Computed properties of Ca6SiN2S (P4/mmm)

This crystal was built from Sr6CN2Te (P4/mmm; itself made from Sr3NSb by substitution) by replacing Te by S, then replacing C by Si, then replacing Sr by Ca.

How was it computed?
The DFT code relaxed the cell in PBEsol, with the DFT code's soft PAW datasets, plane waves to 420 eV, Gaussian smearing of 0.1 eV. That geometry also served for the hybrid HSEsol. A copy was also relaxed with the machine-learned potential MACE-MPA-0 and r2SCAN.

Computing times, on virtual CPUs of a shared Intel Xeon (Granite Rapids) server
Method | k-points | One run
PBEsol | 6×6×3 | 12 s on 1 CPU
r2SCAN | 6×6×3 | 30 s on 1 CPU
HSEsol | 3×3×2 | 79 s on 1 CPU
MACE-MPA-0 | n/a | under 1 s on 1 CPU
One run is the wall time to compute the 10-atom cell from scratch, at fixed geometry with those k-points, plus any analysis of its bands, orbitals and charges, which differs between methods.

A machine-learned potential finds that this structure, once disturbed, distorts and gains at least 17 meV per atom. The formation energy's elemental references include the S8 molecule.

Where are the atoms?
The crystal is tetragonal (P4/mmm). Its primitive cell in POSCAR format:
Ca6SiN2S
1.0
4.6941 0 0
0 4.6941 0
0 0 9.4682
Si N Ca S
1 2 6 1
Direct
0 0 0
0.5 0.5 0.258
0.5 0.5 0.742
0.5 0.5 0
0.5 0 0.2348
0 0.5 0.2348
0.5 0.5 0.5
0.5 0 0.7652
0 0.5 0.7652
0 0 0.5

What does the calculation predict?
Property | PBEsol | HSEsol | MACE-MPA-0 | r2SCAN
Band gap (eV) | 0.36 | 0.96 | n/a | 0.72
Formation energy (eV/atom) | −1.037 | n/a | −0.987 | −1.137
Volume per atom (Å³) | 20.86 | n/a | 21.72 | 21.37
Bulk modulus (GPa) | 63 | n/a | 60 | n/a
Harmonic-mean electron mass (m_e) | 0.237 | n/a | n/a | 0.323
Harmonic-mean hole mass (m_e) | 0.20 | n/a | n/a | 0.29

In PBEsol the gap is direct; the valence edge is mainly Si p and Ca d; the conduction edge is mainly Ca d.

What is known of its stability?
At 0 K, PBEsol finds it unstable, with imaginary vibration at the zone centre (down to 64i cm⁻¹).